Relaxed structures from a DFT study of interstitial Ar in HfO2 (Pca21)

They can include metastable forms and reference structures, such as a clean host or a free molecule. Learned potentials proposed many of the starting structures, and made any amorphous part.

A periodic cell (ArHf32O64, charge +2), relaxed in DD-RSH-CAM:
97
Lattice="10.4923 0 0 5.2462 -10.0601 0 5.2462 0 -10.1175" pbc="T T T"
Hf 10.651 -8.912 -10.101
Hf 13.294 -1.22 -10.104
O 11.901 -5.342 -9.008
O 14.57 -4.91 -8.988
O 14.542 -9.907 -8.889
O 19.77 -9.937 -8.857
O 17.156 -5.256 -8.906
O 9.3 -4.891 -8.892
O 6.68 -0.22 -8.872
O 11.898 -0.226 -8.878
O 8.608 -7.27 -8.373
O 13.859 -7.229 -8.4
O 8.625 -2.202 -8.372
O 11.215 -7.959 -8.305
O 16.475 -7.928 -8.344
O 5.944 -2.899 -8.323
O 11.27 -2.934 -8.342
O 13.835 -2.233 -8.294
Hf 13.04 -4.056 -7.922
Hf 10.319 -6.285 -7.652
Hf 7.681 -3.866 -7.666
Hf 13.005 -8.923 -7.639
Hf 18.203 -8.932 -7.648
Hf 15.602 -6.248 -7.63
Hf 5.117 -1.201 -7.597
Hf 10.341 -1.226 -7.645
O 11.691 -5.158 -6.482
O 14.412 -9.925 -6.355
O 9.221 -9.73 -6.35
O 6.425 -5.22 -6.37
O 8.962 -4.96 -6.411
O 14.298 -4.852 -6.437
O 6.548 -0.197 -6.353
O 11.815 -0.279 -6.315
O 9.782 -2.314 -5.953
O 12.468 -7.858 -5.867
O 7.187 -7.948 -5.841
O 15.058 -7.206 -5.817
O 7.18 -2.86 -5.818
O 4.548 -2.08 -5.752
O 9.844 -7.12 -5.748
Ar 12.619 -2.924 -5.728
Hf 10.387 -4.094 -5.22
Hf 15.932 -8.905 -5.085
Hf 10.795 -8.816 -5.116
Hf 7.964 -6.278 -5.067
Hf 13.313 -6.198 -5.092
Hf 5.457 -3.826 -5.104
Hf 8.074 -1.181 -5.069
Hf 2.989 -0.778 -4.943
O 6.646 -5.19 -3.859
O 11.889 -5.064 -3.91
O 14.536 -4.819 -3.864
O 10.955 -2.535 -3.904
O 14.555 -9.858 -3.824
O 9.389 -9.746 -3.766
O 9.218 -4.862 -3.837
O 6.702 -0.153 -3.833
O 11.984 -0.056 -3.772
O 5.993 -7.84 -3.324
O 11.292 -7.822 -3.327
O 8.579 -7.174 -3.252
O 13.84 -7.168 -3.302
O 5.956 -2.862 -3.28
O 3.318 -2.112 -3.29
O 8.531 -2.139 -3.208
Hf 5.11 -6.211 -2.582
Hf 10.366 -6.194 -2.579
O 11.241 -2.926 -2.585
Hf 12.978 -8.87 -2.549
Hf 7.722 -8.824 -2.465
Hf 7.694 -3.859 -2.546
Hf 13.095 -3.883 -2.504
Hf 5.128 -1.181 -2.525
Hf 10.275 -1.107 -2.455
O 9.1 -9.905 -1.285
O 14.326 -9.879 -1.27
O 11.799 -5.281 -1.335
O 6.499 -5.233 -1.348
O 3.904 -4.881 -1.299
O 9.15 -4.848 -1.343
O 1.218 -0.186 -1.259
O 6.483 -0.204 -1.295
O 9.809 -7.255 -0.833
O 4.556 -7.238 -0.78
O 4.579 -2.204 -0.784
O 7.146 -7.912 -0.718
O 12.419 -7.924 -0.744
O 7.199 -2.928 -0.695
O 2.047 -2.97 -0.603
O 9.799 -2.135 -0.632
Hf 8.099 -6.26 -0.121
Hf 10.734 -3.862 -0.087
Hf 10.68 -8.919 -0.031
Hf 13.31 -6.243 -0.039
Hf 5.417 -3.897 -0.042
Hf 2.813 -1.195 -0.017

A periodic cell (ArHf32O64, charge +1, net moment 1 μB), relaxed in DD-RSH-CAM:
97
Lattice="10.4923 0 0 5.2462 -10.0601 0 5.2462 0 -10.1175" pbc="T T T"
Hf 10.661 -8.877 -10.101
Hf 8.081 -1.192 -10.058
Ar 13.751 -8.167 -9.209
O 9.637 -0.207 -9.048
O 19.867 -9.902 -8.853
O 11.937 -5.257 -8.936
O 17.173 -5.207 -8.868
O 14.511 -5.048 -8.92
O 9.294 -4.849 -8.892
O 12.078 -0.116 -8.875
O 6.736 -0.183 -8.752
O 8.586 -7.206 -8.351
O 11.241 -2.896 -8.379
O 13.867 -2.244 -8.361
O 16.358 -7.87 -8.334
O 11.245 -7.849 -8.275
O 5.947 -2.891 -8.321
O 8.594 -2.239 -8.302
Hf 18.221 -8.867 -7.581
Hf 10.302 -6.172 -7.614
Hf 7.716 -3.863 -7.596
Hf 12.968 -3.907 -7.622
Hf 10.392 -1.275 -7.57
Hf 5.072 -1.211 -7.584
Hf 15.667 -6.146 -7.537
Hf 12.68 -8.877 -7.153
O 13.746 -6.989 -7.095
O 14.284 -9.883 -6.375
O 11.718 -5.222 -6.365
O 9.097 -4.847 -6.358
O 9.022 -9.889 -6.322
O 6.493 -5.197 -6.33
O 14.414 -4.71 -6.335
O 11.696 -0.202 -6.341
O 6.32 -0.179 -6.203
O 12.366 -2.853 -5.874
O 17.62 -7.874 -5.832
O 9.767 -7.212 -5.837
O 7.144 -2.841 -5.802
O 9.755 -2.183 -5.755
O 4.521 -2.149 -5.785
O 15.139 -7.126 -5.643
O 12.3 -7.972 -5.403
Hf 15.931 -8.964 -5.064
Hf 8.038 -6.203 -5.078
Hf 13.306 -6.167 -5.093
Hf 10.667 -3.863 -5.064
Hf 5.4 -3.835 -5.063
Hf 13.266 -1.22 -5.08
Hf 8.023 -1.203 -5.017
Hf 10.499 -8.858 -4.902
O 9.202 -9.931 -3.766
O 14.52 -9.883 -3.821
O 6.655 -5.211 -3.833
O 11.906 -5.214 -3.831
O 14.526 -4.874 -3.82
O 9.261 -4.843 -3.845
O 6.622 -0.205 -3.764
O 11.879 -0.201 -3.801
O 5.947 -7.902 -3.354
O 8.615 -7.249 -3.363
O 11.206 -2.856 -3.275
O 5.959 -2.83 -3.295
O 3.334 -2.22 -3.312
O 8.596 -2.138 -3.253
O 13.808 -7.191 -3.241
O 11.127 -7.955 -3.106
Hf 12.953 -8.894 -2.565
Hf 5.068 -6.259 -2.557
Hf 10.341 -6.191 -2.558
Hf 7.674 -3.797 -2.616
Hf 7.675 -8.874 -2.546
Hf 12.958 -3.863 -2.53
Hf 5.052 -1.183 -2.527
Hf 10.351 -1.168 -2.514
O 6.436 -5.121 -1.363
O 9.095 -4.735 -1.366
O 14.347 -9.864 -1.279
O 9.07 -9.841 -1.274
O 11.707 -5.208 -1.286
O 3.835 -4.875 -1.296
O 6.487 -0.234 -1.275
O 1.227 -0.132 -1.228
O 7.026 -7.684 -0.973
O 9.773 -7.122 -0.826
O 7.173 -2.855 -0.756
O 4.493 -2.237 -0.827
O 12.444 -7.903 -0.739
O 4.533 -7.209 -0.724
O 1.918 -2.865 -0.727
O 9.828 -2.16 -0.734
Hf 7.969 -5.993 -0.28
Hf 10.772 -8.925 -0.069
Hf 13.292 -6.204 -0.03
Hf 10.693 -3.85 -0.006
Hf 5.395 -3.834 -0.047
Hf 8.077 -1.188 -0.016

A periodic cell (ArHf32O64), relaxed in DD-RSH-CAM:
97
Lattice="10.4923 0 0 5.2462 -10.0601 0 5.2462 0 -10.1175" pbc="T T T"
Hf 10.669 -8.877 -10.111
Hf 8.077 -1.208 -10.046
Ar 13.777 -8.207 -9.224
O 9.662 -0.244 -9.062
O 11.914 -5.248 -8.957
O 19.874 -9.91 -8.86
O 17.161 -5.214 -8.88
O 14.504 -5.036 -8.919
O 9.287 -4.849 -8.899
O 12.092 -0.115 -8.88
O 6.751 -0.173 -8.757
O 11.243 -2.889 -8.393
O 13.871 -2.246 -8.357
O 11.199 -7.858 -8.299
O 16.334 -7.892 -8.298
O 8.568 -7.198 -8.343
O 5.949 -2.877 -8.336
O 8.591 -2.25 -8.293
Hf 18.217 -8.866 -7.577
Hf 10.304 -6.166 -7.623
Hf 7.692 -3.881 -7.607
Hf 12.961 -3.923 -7.634
Hf 10.4 -1.275 -7.557
Hf 5.091 -1.195 -7.581
Hf 15.566 -6.21 -7.458
Hf 12.698 -8.774 -7.155
O 13.599 -6.909 -7.173
O 14.276 -9.853 -6.392
O 11.689 -5.185 -6.381
O 9.08 -4.847 -6.363
O 9.024 -9.887 -6.328
O 6.474 -5.197 -6.341
O 14.407 -4.682 -6.329
O 11.688 -0.177 -6.339
O 6.324 -0.139 -6.214
O 12.358 -2.83 -5.89
O 7.174 -7.887 -5.812
O 9.791 -7.203 -5.834
O 7.135 -2.827 -5.812
O 9.751 -2.176 -5.756
O 4.531 -2.135 -5.777
O 15.243 -7.06 -5.472
O 12.315 -7.978 -5.357
Hf 8.035 -6.196 -5.087
Hf 13.354 -6.209 -5.136
Hf 10.67 -3.864 -5.07
Hf 5.402 -3.834 -5.066
Hf 13.257 -1.21 -5.085
Hf 15.931 -8.891 -5.045
Hf 8.024 -1.178 -5.046
Hf 10.501 -8.865 -4.904
O 11.911 -5.225 -3.853
O 9.265 -4.841 -3.85
O 9.204 -9.93 -3.768
O 14.515 -9.873 -3.829
O 6.663 -5.209 -3.837
O 14.521 -4.854 -3.816
O 6.62 -0.216 -3.768
O 11.886 -0.206 -3.798
O 8.612 -7.245 -3.363
O 5.954 -7.944 -3.267
O 11.21 -2.86 -3.281
O 5.959 -2.839 -3.287
O 3.329 -2.219 -3.316
O 8.595 -2.135 -3.27
O 13.795 -7.189 -3.209
O 11.119 -7.973 -3.092
Hf 12.953 -8.901 -2.564
Hf 5.058 -6.259 -2.583
Hf 10.345 -6.198 -2.568
Hf 7.683 -3.797 -2.619
Hf 7.685 -8.884 -2.537
Hf 12.96 -3.879 -2.549
Hf 5.048 -1.191 -2.531
Hf 10.352 -1.166 -2.528
O 6.443 -5.136 -1.372
O 9.097 -4.75 -1.369
O 9.079 -9.857 -1.272
O 14.349 -9.875 -1.285
O 11.711 -5.217 -1.3
O 3.839 -4.88 -1.302
O 6.492 -0.245 -1.277
O 1.232 -0.15 -1.23
O 7.048 -7.702 -0.945
O 9.785 -7.128 -0.827
O 7.181 -2.866 -0.759
O 4.496 -2.248 -0.836
O 12.448 -7.916 -0.722
O 4.539 -7.206 -0.723
O 1.926 -2.881 -0.726
O 9.83 -2.174 -0.747
Hf 7.974 -6.005 -0.266
Hf 10.779 -8.941 -0.066
Hf 5.396 -3.846 -0.057
Hf 13.288 -6.204 -0.03
Hf 10.695 -3.87 -0.003
Hf 8.09 -1.201 -0.011

A periodic cell (ArHf32O64, charge -1, net moment 1 μB), relaxed in DD-RSH-CAM:
97
Lattice="10.4923 0 0 5.2462 -10.0601 0 5.2462 0 -10.1175" pbc="T T T"
Hf 15.936 -3.871 -10.113
Hf 8.069 -1.197 -10.057
Ar 13.755 -8.194 -9.191
O 9.655 -0.24 -9.089
O 11.926 -5.213 -8.955
O 19.862 -9.896 -8.884
O 17.166 -5.208 -8.887
O 14.504 -5.045 -8.912
O 9.297 -4.849 -8.892
O 12.084 -0.107 -8.885
O 6.714 -0.167 -8.771
O 11.202 -7.792 -8.43
O 11.234 -2.87 -8.382
O 13.866 -2.242 -8.363
O 16.325 -7.893 -8.288
O 8.558 -7.188 -8.327
O 5.942 -2.886 -8.321
O 8.572 -2.242 -8.297
Hf 18.222 -8.868 -7.586
Hf 10.313 -6.178 -7.618
Hf 7.693 -3.886 -7.598
Hf 12.96 -3.914 -7.621
Hf 5.093 -1.184 -7.595
Hf 10.379 -1.245 -7.559
Hf 15.535 -6.221 -7.444
Hf 12.6 -8.773 -7.137
O 13.543 -6.901 -7.135
O 9.058 -9.897 -6.366
O 14.307 -9.869 -6.389
O 6.468 -5.225 -6.351
O 11.683 -5.183 -6.371
O 9.077 -4.849 -6.363
O 11.712 -0.187 -6.351
O 14.407 -4.688 -6.324
O 6.423 -0.324 -6.192
O 12.368 -2.838 -5.871
O 7.194 -7.91 -5.799
O 9.813 -7.163 -5.791
O 7.172 -2.897 -5.77
O 4.53 -2.151 -5.785
O 9.76 -2.191 -5.769
O 15.25 -7.066 -5.475
O 12.482 -8.09 -5.192
Hf 15.913 -8.912 -5.067
Hf 8.038 -6.2 -5.084
Hf 13.354 -6.231 -5.109
Hf 10.667 -3.868 -5.069
Hf 5.41 -3.84 -5.069
Hf 8.035 -1.173 -5.069
Hf 13.274 -1.201 -5.096
Hf 10.589 -8.884 -4.985
O 9.206 -9.912 -3.815
O 14.512 -9.876 -3.829
O 6.66 -5.214 -3.833
O 11.909 -5.231 -3.846
O 14.523 -4.853 -3.813
O 9.263 -4.833 -3.847
O 6.613 -0.244 -3.752
O 11.877 -0.215 -3.816
O 5.936 -7.955 -3.278
O 8.579 -7.206 -3.325
O 11.207 -2.866 -3.273
O 5.943 -2.845 -3.278
O 3.322 -2.205 -3.315
O 8.599 -2.14 -3.26
O 13.805 -7.154 -3.154
O 11.102 -7.967 -3.086
Hf 7.684 -8.883 -2.569
Hf 12.934 -8.886 -2.6
Hf 5.071 -6.258 -2.574
Hf 10.334 -6.202 -2.569
Hf 12.96 -3.875 -2.551
Hf 7.676 -3.79 -2.622
Hf 5.044 -1.169 -2.548
Hf 10.345 -1.166 -2.532
O 6.438 -5.124 -1.362
O 9.086 -4.745 -1.358
O 14.336 -9.87 -1.307
O 9.073 -9.843 -1.295
O 11.706 -5.211 -1.3
O 3.837 -4.861 -1.294
O 6.482 -0.228 -1.278
O 1.237 -0.151 -1.248
O 7.052 -7.698 -0.975
O 9.785 -7.12 -0.809
O 7.175 -2.848 -0.762
O 4.49 -2.233 -0.839
O 12.446 -7.907 -0.719
O 4.536 -7.191 -0.725
O 1.921 -2.877 -0.723
O 9.832 -2.166 -0.737
Hf 7.962 -6.008 -0.262
Hf 10.767 -8.922 -0.074
Hf 5.422 -8.866 -0.02
Hf 13.289 -6.197 -0.033
Hf 5.396 -3.826 -0.048
Hf 8.084 -1.181 -0.022

A periodic cell (ArHf32O64, charge -2), relaxed in DD-RSH-CAM:
97
Lattice="10.4923 0 0 5.2462 -10.0601 0 5.2462 0 -10.1175" pbc="T T T"
Hf 15.935 -3.884 -10.108
Hf 8.078 -1.204 -10.075
Ar 13.802 -8.207 -9.196
O 9.671 -0.254 -9.118
O 11.992 -5.136 -8.972
O 19.879 -9.889 -8.905
O 17.181 -5.231 -8.874
O 14.536 -5.063 -8.904
O 9.302 -4.878 -8.88
O 12.093 -0.109 -8.907
O 6.713 -0.163 -8.8
O 11.335 -7.698 -8.656
O 11.23 -2.849 -8.365
O 13.872 -2.242 -8.381
O 16.339 -7.898 -8.275
O 8.609 -7.23 -8.266
O 5.95 -2.895 -8.325
O 8.568 -2.246 -8.306
Hf 18.212 -8.894 -7.586
Hf 7.731 -3.918 -7.603
Hf 12.957 -3.904 -7.619
Hf 5.098 -1.182 -7.618
Hf 10.357 -1.235 -7.56
Hf 10.36 -6.422 -7.415
Hf 15.541 -6.216 -7.444
Hf 12.53 -8.717 -7.186
O 13.528 -6.907 -7.13
O 9.045 -9.908 -6.378
O 14.305 -9.86 -6.404
O 11.693 -5.193 -6.353
O 11.705 -0.188 -6.365
O 6.461 -5.213 -6.345
O 9.068 -4.872 -6.337
O 14.404 -4.691 -6.326
O 6.422 -0.298 -6.236
O 12.356 -2.838 -5.862
O 7.202 -7.912 -5.786
O 7.166 -2.884 -5.778
O 9.747 -2.196 -5.772
O 4.527 -2.146 -5.799
O 9.788 -7.069 -5.518
O 15.252 -7.054 -5.479
Hf 15.897 -8.911 -5.085
O 12.574 -8.164 -5.107
Hf 13.343 -6.247 -5.104
Hf 10.645 -3.884 -5.075
Hf 5.402 -3.825 -5.076
Hf 8.025 -1.152 -5.091
Hf 13.271 -1.196 -5.102
Hf 10.622 -8.855 -5.016
Hf 7.986 -6.177 -5.034
O 9.197 -9.891 -3.839
O 14.509 -9.879 -3.846
O 6.624 -5.189 -3.812
O 11.89 -5.238 -3.841
O 9.231 -4.792 -3.817
O 14.502 -4.843 -3.82
O 6.594 -0.257 -3.773
O 11.859 -0.219 -3.843
O 5.917 -7.956 -3.289
O 11.198 -2.874 -3.277
O 5.929 -2.837 -3.285
O 3.31 -2.196 -3.318
O 8.581 -2.127 -3.263
O 8.518 -7.15 -3.236
O 11.092 -7.965 -3.066
O 13.797 -7.131 -3.146
Hf 7.682 -8.889 -2.595
Hf 12.926 -8.877 -2.638
Hf 5.062 -6.25 -2.576
Hf 10.31 -6.2 -2.565
Hf 12.948 -3.881 -2.551
Hf 7.664 -3.77 -2.599
Hf 5.035 -1.159 -2.557
Hf 10.335 -1.171 -2.552
O 14.33 -9.879 -1.34
O 9.072 -9.846 -1.313
O 11.703 -5.21 -1.296
O 6.422 -5.13 -1.346
O 3.83 -4.867 -1.295
O 9.067 -4.749 -1.332
O 1.246 -0.171 -1.283
O 6.483 -0.218 -1.302
O 7.073 -7.723 -1.003
O 4.532 -7.202 -0.759
O 9.81 -7.117 -0.795
O 7.167 -2.829 -0.769
O 4.493 -2.246 -0.845
O 12.47 -7.909 -0.702
O 1.923 -2.884 -0.725
O 9.836 -2.175 -0.748
Hf 7.939 -6.028 -0.249
Hf 5.446 -8.868 -0.068
Hf 10.788 -8.911 -0.092
Hf 13.331 -6.194 -0.007
Hf 5.383 -3.852 0.001
Hf 8.089 -1.176 -0.045

A periodic cell (ArHf32O64, charge +1, net moment 1 μB), relaxed in HSE06:
97
Lattice="10.4923 0 0 5.2462 -10.0601 0 5.2462 0 -10.1175" pbc="T T T"
Hf 10.637 -8.894 -10.107
O 11.879 -5.337 -8.956
O 14.546 -4.934 -8.959
O 14.491 -9.815 -8.863
O 17.143 -5.195 -8.889
O 9.272 -4.841 -8.876
O 6.63 -0.208 -8.868
O 11.911 -0.232 -8.863
O 19.749 -9.915 -8.816
O 13.959 -2.372 -8.562
O 16.485 -7.831 -8.408
O 11.203 -2.945 -8.406
O 11.147 -7.909 -8.311
O 8.566 -7.187 -8.305
O 13.801 -7.196 -8.334
O 5.951 -2.861 -8.305
O 8.532 -2.15 -8.317
Hf 13.01 -4.065 -7.876
Hf 10.215 -1.134 -7.664
Hf 12.905 -8.874 -7.608
Hf 10.292 -6.207 -7.6
Hf 15.587 -6.223 -7.644
Hf 7.691 -3.859 -7.627
Hf 5.074 -1.183 -7.58
Hf 18.151 -8.871 -7.533
Ar 12.479 -1.9 -6.675
O 16.597 -9.857 -6.519
O 6.453 -5.224 -6.368
O 11.727 -5.017 -6.393
O 14.299 -4.785 -6.411
O 14.16 -9.929 -6.343
O 9.066 -4.841 -6.344
O 6.371 -0.172 -6.324
O 9.007 -9.873 -6.223
O 7.153 -7.832 -5.758
O 12.371 -7.823 -5.821
O 9.801 -7.161 -5.783
O 14.997 -7.151 -5.842
O 7.161 -2.865 -5.811
O 9.88 -2.179 -5.794
O 4.501 -2.206 -5.74
Hf 10.667 -8.854 -5.062
Hf 8.024 -6.193 -5.076
Hf 13.262 -6.145 -5.103
Hf 5.437 -3.894 -5.095
Hf 8.011 -1.191 -5.06
Hf 15.834 -8.786 -5.046
Hf 10.566 -3.914 -5.013
O 12.489 -3.075 -4.562
Hf 3.057 -1.189 -4.624
O 11.933 -0.19 -3.853
O 14.521 -9.847 -3.813
O 11.81 -5.359 -3.811
O 6.634 -5.226 -3.83
O 9.238 -4.853 -3.805
O 14.509 -4.829 -3.837
O 6.706 -0.183 -3.795
O 9.41 -9.872 -3.672
O 8.583 -7.211 -3.264
O 13.854 -7.196 -3.337
O 5.958 -2.858 -3.3
O 8.602 -2.177 -3.292
O 5.972 -7.889 -3.215
O 11.207 -7.919 -3.247
O 11.081 -2.939 -3.105
O 3.427 -2.081 -2.855
Hf 12.961 -8.841 -2.558
Hf 7.697 -3.859 -2.557
Hf 12.925 -3.898 -2.567
Hf 7.713 -8.862 -2.496
Hf 5.071 -6.197 -2.541
Hf 10.333 -6.224 -2.54
Hf 10.297 -1.087 -2.546
Hf 5.24 -1.198 -2.377
O 14.359 -9.846 -1.276
O 6.488 -5.23 -1.319
O 11.713 -5.198 -1.294
O 3.843 -4.836 -1.305
O 9.092 -4.836 -1.308
O 1.226 -0.189 -1.296
O 9.124 -9.843 -1.236
O 6.546 -0.138 -1.239
O 12.417 -7.849 -0.773
O 9.793 -7.221 -0.755
O 7.136 -2.824 -0.822
O 9.806 -2.149 -0.821
O 7.154 -7.934 -0.713
O 4.544 -7.194 -0.735
O 1.942 -2.879 -0.7
O 4.624 -2.096 -0.564
Hf 8.067 -6.26 -0.095
Hf 10.691 -8.881 -0.002
Hf 13.278 -6.194 -0.007
Hf 5.402 -3.872 -0.035
Hf 10.674 -3.804 -0.035
Hf 2.788 -1.163 -0.04
Hf 8.07 -1.184 -0.025

A periodic cell (ArHf32O64, charge +1, net moment 1 μB), relaxed in DD-RSH-CAM:
97
Lattice="10.4923 0 0 5.2462 -10.0601 0 5.2462 0 -10.1175" pbc="T T T"
Hf 10.634 -8.89 -10.098
Hf 15.93 -8.879 -10.113
O 11.889 -5.326 -8.957
O 14.548 -4.942 -8.953
O 14.497 -9.825 -8.862
O 17.149 -5.186 -8.886
O 9.278 -4.853 -8.873
O 6.636 -0.196 -8.867
O 11.914 -0.219 -8.862
O 19.757 -9.927 -8.817
O 13.96 -2.38 -8.567
O 16.491 -7.823 -8.413
O 11.209 -2.936 -8.418
O 11.158 -7.898 -8.319
O 8.574 -7.197 -8.314
O 13.813 -7.204 -8.344
O 5.96 -2.852 -8.312
O 8.542 -2.16 -8.324
Hf 13.013 -4.065 -7.869
Hf 10.213 -1.133 -7.656
Hf 12.908 -8.873 -7.606
Hf 10.293 -6.21 -7.596
Hf 15.589 -6.224 -7.632
Hf 7.693 -3.857 -7.618
Hf 5.076 -1.183 -7.576
Hf 18.15 -8.871 -7.529
Ar 12.483 -1.898 -6.677
O 16.597 -9.852 -6.514
O 6.446 -5.212 -6.363
O 11.718 -5.011 -6.39
O 14.291 -4.801 -6.408
O 14.153 -9.942 -6.345
O 9.059 -4.853 -6.338
O 6.365 -0.161 -6.323
O 9.004 -9.878 -6.221
O 7.144 -7.82 -5.774
O 12.365 -7.817 -5.832
O 9.792 -7.167 -5.792
O 14.99 -7.165 -5.849
O 7.153 -2.853 -5.82
O 9.873 -2.191 -5.806
O 4.495 -2.212 -5.746
Hf 10.667 -8.848 -5.057
Hf 8.023 -6.196 -5.065
Hf 13.262 -6.153 -5.094
Hf 5.438 -3.891 -5.087
Hf 8.014 -1.192 -5.051
Hf 15.839 -8.786 -5.038
Hf 10.565 -3.912 -5.005
O 12.486 -3.07 -4.568
Hf 3.054 -1.183 -4.627
O 14.534 -9.857 -3.81
O 11.818 -5.35 -3.805
O 6.642 -5.212 -3.828
O 9.247 -4.863 -3.8
O 14.514 -4.838 -3.836
O 6.716 -0.172 -3.794
O 11.948 -0.176 -3.845
O 9.419 -9.884 -3.675
O 11.218 -7.911 -3.256
O 8.595 -7.221 -3.273
O 13.864 -7.206 -3.344
O 5.972 -2.847 -3.309
O 8.61 -2.187 -3.302
O 5.983 -7.874 -3.227
O 11.092 -2.93 -3.113
O 3.442 -2.088 -2.875
Hf 12.965 -8.841 -2.55
Hf 12.923 -3.892 -2.565
Hf 7.714 -8.857 -2.488
Hf 5.073 -6.198 -2.534
Hf 10.337 -6.225 -2.534
Hf 7.702 -3.861 -2.55
Hf 10.299 -1.094 -2.538
Hf 5.24 -1.201 -2.368
O 14.351 -9.858 -1.271
O 6.476 -5.216 -1.316
O 11.704 -5.187 -1.289
O 3.833 -4.847 -1.302
O 9.083 -4.85 -1.301
O 1.217 -0.179 -1.289
O 9.114 -9.855 -1.235
O 6.536 -0.127 -1.236
O 12.404 -7.84 -0.781
O 9.78 -7.232 -0.766
O 7.124 -2.812 -0.836
O 9.791 -2.158 -0.827
O 7.141 -7.925 -0.724
O 4.53 -7.204 -0.747
O 1.93 -2.866 -0.712
O 4.61 -2.107 -0.579
Hf 8.062 -6.268 -0.089
Hf 13.275 -6.197 0.001
Hf 5.396 -3.87 -0.027
Hf 10.671 -3.8 -0.027
Hf 2.787 -1.165 -0.029
Hf 8.064 -1.186 -0.015

A periodic cell (ArHf32O64, charge +3, atomic moments summing to 0.9 μB), relaxed in r2SCAN:
97
Lattice="10.4923 0 0 5.2462 -10.0601 0 5.2462 0 -10.1175" pbc="T T T"
Hf 10.664 -8.874 -10.06
Hf 13.313 -6.208 -10.057
Hf 15.904 -3.879 -10.079
Hf 10.771 -3.761 -10.08
Hf 15.607 -9.058 -10.001
Hf 8.239 -5.786 -9.964
Hf 7.924 -1.255 -10.031
Hf 13.292 -1.176 -10.024
O 14.389 -9.928 -8.751
O 19.713 -9.809 -8.811
O 11.927 -5.191 -8.828
O 17.171 -5.165 -8.786
O 14.543 -4.857 -8.829
O 9.338 -4.685 -8.756
O 6.587 -0.167 -8.82
O 11.817 -0.185 -8.85
O 11.18 -7.877 -8.272
O 13.811 -7.227 -8.296
O 5.932 -2.822 -8.286
O 11.228 -2.813 -8.273
O 13.814 -2.136 -8.263
O 16.38 -7.93 -8.249
O 8.537 -7.094 -8.208
O 8.518 -2.156 -8.191
Hf 15.584 -6.218 -7.559
Hf 12.942 -3.821 -7.57
Hf 12.886 -8.882 -7.524
Hf 18.144 -8.856 -7.52
Hf 10.307 -6.226 -7.522
Hf 7.644 -3.817 -7.455
Hf 5.05 -1.153 -7.536
Hf 10.303 -1.193 -7.518
O 9.048 -9.861 -6.269
O 14.305 -9.858 -6.267
O 6.418 -5.229 -6.251
O 11.683 -5.183 -6.331
O 9.058 -4.848 -6.264
O 14.334 -4.777 -6.33
O 6.435 -0.17 -6.294
O 11.685 -0.187 -6.296
O 12.318 -7.836 -5.792
O 14.984 -7.207 -5.814
O 9.771 -2.207 -5.752
O 7.12 -7.894 -5.718
O 9.774 -7.211 -5.721
O 7.107 -2.892 -5.684
O 12.389 -2.873 -5.728
O 4.531 -2.168 -5.723
Hf 13.229 -6.09 -5.221
Hf 8.05 -1.229 -5.085
Hf 10.591 -8.919 -5.012
Hf 15.872 -8.882 -5.041
Hf 8.029 -6.211 -5.017
Hf 5.37 -3.87 -4.977
Hf 10.637 -3.88 -5.016
Hf 13.263 -1.186 -5.02
O 14.509 -9.982 -3.778
O 13.653 -7.618 -3.799
O 11.9 -5.302 -3.799
O 14.5 -5.044 -3.768
O 9.284 -4.88 -3.751
O 6.563 -0.384 -3.84
O 11.867 -0.207 -3.758
O 9.244 -9.906 -3.72
O 6.683 -5.233 -3.732
O 5.852 -7.886 -3.195
O 8.582 -7.247 -3.209
O 11.19 -2.926 -3.19
O 3.313 -2.251 -3.229
O 8.562 -2.193 -3.227
O 11.247 -8.003 -3.141
O 5.897 -2.955 -3.123
Hf 12.888 -9.268 -2.648
Hf 7.643 -8.912 -2.496
O 13.79 -7.253 -2.483
Hf 10.324 -6.271 -2.504
Hf 7.752 -3.875 -2.498
Hf 12.924 -3.931 -2.537
Hf 4.991 -1.261 -2.472
Hf 10.334 -1.233 -2.477
Hf 5.236 -6.129 -2.405
O 6.371 -0.137 -1.265
O 8.949 -9.928 -1.191
O 14.269 -9.897 -1.237
O 11.825 -5.33 -1.226
O 6.562 -5.199 -1.2
O 9.157 -4.884 -1.238
O 3.993 -4.673 -1.249
O 1.153 -0.206 -1.217
O 7.136 -7.872 -0.704
O 9.848 -7.279 -0.682
O 1.932 -2.952 -0.693
O 7.2 -2.822 -0.7
O 9.791 -2.188 -0.663
O 4.539 -2.093 -0.578
O 4.566 -7.061 -0.517
Ar 12.573 -7.988 -0.352
